Relaxed structures: Ta3W

Films of Ta3W with (110) faces were cut to different thicknesses. Each has the bulk's composition, and bare surfaces. The in-plane lattice was held at the bulk's, and all atoms relaxed.

Ta3W (Fm-3m), relaxed in r2SCAN+SOC:
{"group": "Fm-3m", "cell": {"a": 6.526}, "sites": [["Ta", "4a", 0, 0, 0], ["Ta", "8c", 0.25, 0.25, 0.25], ["W", "4b", 0, 0, 0.5]]}

The (110) surface of Ta3W (Fm-3m), 4.6 Å film, relaxed in r2SCAN:
8
Lattice="4.6148 0 0 0 6.5263 0 0 0 15.2927" pbc="T T F"
Ta 2.307 3.263 6.493
Ta 0 1.571 6.559
Ta 0 4.955 6.559
W 2.307 0 6.731
W 0 3.263 8.562
Ta 2.307 1.692 8.733
Ta 2.307 4.834 8.733
Ta 0 0 8.8

The (110) surface of Ta3W (Fm-3m), 4.6 Å film, relaxed in PBEsol:
8
Lattice="4.5854 0 0 0 6.4847 0 0 0 15.2927" pbc="T T F"
Ta 2.293 3.242 6.507
Ta 0 1.561 6.562
Ta 0 4.924 6.562
W 2.293 0 6.731
W 0 3.242 8.561
Ta 2.293 1.681 8.73
Ta 2.293 4.803 8.73
Ta 0 0 8.786

The (110) surface of Ta3W (Fm-3m), 4.6 Å film, relaxed in r2SCAN+SOC:
8
Lattice="4.6148 0 0 0 6.5263 0 0 0 15.2927" pbc="T T F"
Ta 2.307 3.263 6.498
Ta 0 1.568 6.551
Ta 0 4.958 6.551
W 2.307 0 6.735
W 0 3.263 8.557
Ta 2.307 1.695 8.742
Ta 2.307 4.832 8.742
Ta 0 0 8.795

The (110) surface of Ta3W (Fm-3m), 6.9 Å film, relaxed in r2SCAN:
12
Lattice="4.6148 0 0 0 6.5263 0 0 0 17.5854" pbc="T T F"
Ta 0 1.618 6.543
Ta 2.307 3.263 6.472
Ta 0 4.908 6.543
W 2.307 0 6.614
Ta 0 0 8.793
Ta 2.307 1.646 8.793
W 0 3.263 8.793
Ta 2.307 4.88 8.793
W 2.307 0 10.971
Ta 0 1.618 11.042
Ta 0 4.908 11.042
Ta 2.307 3.263 11.113

The (110) surface of Ta3W (Fm-3m), 6.9 Å film, relaxed in PBEsol:
12
Lattice="4.5854 0 0 0 6.4847 0 0 0 17.5854" pbc="T T F"
Ta 2.293 3.242 6.495
W 2.293 0 6.621
Ta 0 1.608 6.552
Ta 0 4.877 6.552
Ta 0 0 8.793
Ta 2.293 1.635 8.793
W 0 3.242 8.793
Ta 2.293 4.849 8.793
W 2.293 0 10.964
Ta 0 1.608 11.033
Ta 0 4.877 11.033
Ta 2.293 3.242 11.091

The (110) surface of Ta3W (Fm-3m), 6.9 Å film, relaxed in r2SCAN+SOC:
12
Lattice="4.6148 0 0 0 6.5263 0 0 0 17.5854" pbc="T T F"
Ta 0 1.619 6.544
Ta 2.307 3.263 6.475
Ta 0 4.907 6.544
W 2.307 0 6.616
Ta 0 0 8.793
Ta 2.307 1.647 8.793
W 0 3.263 8.793
Ta 2.307 4.88 8.793
W 2.307 0 10.969
Ta 0 1.619 11.041
Ta 0 4.907 11.041
Ta 2.307 3.263 11.11

The (110) surface of Ta3W (Fm-3m), 9.2 Å film, relaxed in r2SCAN:
16
Lattice="4.6148 0 0 0 6.5263 0 0 0 19.878" pbc="T T F"
Ta 2.307 3.263 6.497
W 2.307 0 6.645
Ta 0 1.616 6.57
Ta 0 4.911 6.57
Ta 0 0 8.795
Ta 2.307 1.638 8.79
W 0 3.263 8.768
Ta 2.307 4.888 8.79
W 2.307 0 11.11
Ta 0 1.625 11.088
Ta 2.307 3.263 11.083
Ta 0 4.901 11.088
W 0 3.263 13.233
Ta 2.307 1.648 13.308
Ta 2.307 4.879 13.308
Ta 0 0 13.381

The (110) surface of Ta3W (Fm-3m), 9.2 Å film, relaxed in PBEsol:
16
Lattice="4.5854 0 0 0 6.4847 0 0 0 19.878" pbc="T T F"
Ta 2.293 3.242 6.528
Ta 0 1.606 6.585
Ta 0 4.879 6.585
W 2.293 0 6.659
Ta 0 0 8.802
Ta 2.293 1.627 8.794
W 0 3.242 8.771
Ta 2.293 4.858 8.794
W 2.293 0 11.107
Ta 0 1.616 11.084
Ta 2.293 3.242 11.076
Ta 0 4.869 11.084
W 0 3.242 13.219
Ta 2.293 1.637 13.293
Ta 2.293 4.848 13.293
Ta 0 0 13.35

The (110) surface of Ta3W (Fm-3m), 9.2 Å film, relaxed in r2SCAN+SOC:
16
Lattice="4.6148 0 0 0 6.5263 0 0 0 19.878" pbc="T T F"
Ta 2.307 3.263 6.497
W 2.307 0 6.644
Ta 0 1.616 6.566
Ta 0 4.91 6.566
Ta 0 0 8.794
Ta 2.307 1.638 8.79
W 0 3.263 8.769
Ta 2.307 4.888 8.79
W 2.307 0 11.109
Ta 0 1.625 11.088
Ta 2.307 3.263 11.084
Ta 0 4.901 11.088
W 0 3.263 13.234
Ta 2.307 1.647 13.312
Ta 2.307 4.879 13.312
Ta 0 0 13.381
